Relaxed structures: LaAg2Ga2

In LaAg2Ga2, every La atom was replaced by Pr or Eu. Each began in the structure of LaAg2Ga2, and the atoms and the lattice relaxed within its symmetry.

LaAg2Ga2 (I4/mmm), relaxed in PBEsol (VASP):
{"group": "I4/mmm", "cell": {"a": 4.443, "c": 10.334}, "sites": [["Ag", "4d", 0, 0.5, 0.25], ["Ga", "4e", 0, 0, 0.3823], ["La", "2a", 0, 0, 0]]}

LaAg2Ga2 (I4/mmm), relaxed in BEEF-vdW (VASP):
{"group": "I4/mmm", "cell": {"a": 4.546, "c": 10.652}, "sites": [["Ag", "4d", 0, 0.5, 0.25], ["Ga", "4e", 0, 0, 0.3844], ["La", "2a", 0, 0, 0]]}

PrAg2Ga2 (I4/mmm), spin-polarized, relaxed in BEEF-vdW (VASP):
{"group": "I4/mmm", "cell": {"a": 4.45, "c": 10.945}, "sites": [["Ag", "4d", 0, 0.5, 0.25], ["Ga", "4e", 0, 0, 0.3869], ["Pr", "2a", 0, 0, 0]]}

EuAg2Ga2 (I4/mmm), spin-polarized, relaxed in BEEF-vdW (VASP):
{"group": "I4/mmm", "cell": {"a": 4.499, "c": 11.002}, "sites": [["Ag", "4d", 0, 0.5, 0.25], ["Eu", "2a", 0, 0, 0], ["Ga", "4e", 0, 0, 0.3848]]}

EuAg2Ga2 (I4/mmm), spin-polarized, relaxed in r2SCAN (VASP):
{"group": "I4/mmm", "cell": {"a": 4.416, "c": 10.698}, "sites": [["Ag", "4d", 0, 0.5, 0.25], ["Eu", "2a", 0, 0, 0], ["Ga", "4e", 0, 0, 0.3834]]}
